Relaxed structures: YSc4N5

In YSc4N5, one N atom in 15 (site 2 of 3) was replaced by C or O. All runs used one cell of 30 atoms, in which the atoms and the lattice relaxed.

C substituting for N (site 2 of 3) in YSc4N5 (R-3m), 1 in 15, spin-polarized, relaxed in PBEsol (VASP):
30
Lattice="-4.8427 -2.796 0.0003 -4.8426 2.7959 0.0006 1.6153 -0.9326 -13.1659" pbc="T T T"
Y -4.842 -0.933 -13.157
Y -3.228 1.864 -13.157
N -6.456 0.001 -11.71
N -3.226 -0.001 -11.71
N -0.001 -0.001 -11.71
Sc -3.227 -1.864 -10.431
Sc -4.842 0.931 -10.431
Sc -1.614 0.931 -10.431
N -4.841 -0.932 -9.154
N -1.614 -0.932 -9.154
N -3.228 1.863 -9.154
Sc -6.456 -0.001 -7.873
Sc -3.228 0 -7.864
Sc 0.001 0 -7.874
N -6.453 -1.862 -6.604
N -3.228 -1.869 -6.605
N -4.845 0.933 -6.604
Sc -8.07 -0.91 -5.307
Sc -4.862 -0.944 -5.307
Sc -1.594 -0.944 -5.307
N -6.456 0 -4.019
C -3.228 0 -4.019
N 0.001 0 -4.02
Sc -6.438 -1.853 -2.723
Sc -3.229 -1.886 -2.723
Sc -4.862 0.943 -2.723
N -8.071 -0.927 -1.43
N -4.847 -0.935 -1.43
N -1.61 -0.935 -1.431
Y -3.229 0 0

O substituting for N (site 2 of 3) in YSc4N5 (R-3m), 1 in 15, relaxed in PBEsol (VASP):
30
Lattice="-4.821 -2.786 0.0004 -4.8187 2.7821 0.0008 1.6078 -0.9282 -13.1369" pbc="T T T"
Y -4.819 -0.931 -13.116
Y -1.605 -0.93 -13.132
Y -3.211 1.854 -13.116
N -6.424 -0.004 -11.691
N -3.212 -0.002 -11.69
N 0.002 -0.001 -11.692
Sc -3.213 -1.856 -10.411
Sc -4.819 0.926 -10.411
Sc -1.607 0.926 -10.411
N -8.033 -0.93 -9.115
N -4.821 -0.931 -9.115
N -1.604 -0.93 -9.117
Sc -6.426 -0.003 -7.871
Sc -3.213 -0.002 -7.854
Sc 0.001 0 -7.872
N -3.213 -1.856 -6.539
N -4.817 0.925 -6.539
N -1.607 0.926 -6.539
Sc -8.033 -0.895 -5.314
Sc -4.851 -0.949 -5.315
Sc -1.575 -0.947 -5.315
N -6.426 -0.002 -4.01
O -3.213 -0.001 -4.009
N 0 -0.001 -4.01
Sc -3.213 -1.892 -2.702
Sc -6.396 -1.842 -2.702
Sc -4.848 0.942 -2.701
N -4.82 -0.93 -1.477
N -1.607 -0.929 -1.477
N -3.213 1.854 -1.477
